Relaxed structures: BaSrF2Cl2

In BaSrF2Cl2, every Sr atom was replaced by Ca or Pb. Each began in the structure of BaSrF2Cl2, and the atoms and the lattice relaxed within its symmetry.

BaCaF2Cl2 (R-3m), held on the lattice of BaSrF2Cl2, relaxed in PBE (GPAW):
{"group": "R-3m", "cell": {"a": 4.374, "c": 28.892}, "sites": [["Ba", "3b", 0, 0, 0.5], ["Ca", "3a", 0, 0, 0], ["Cl", "6c", 0, 0, 0.1096], ["F", "6c", 0, 0, 0.3563]]}
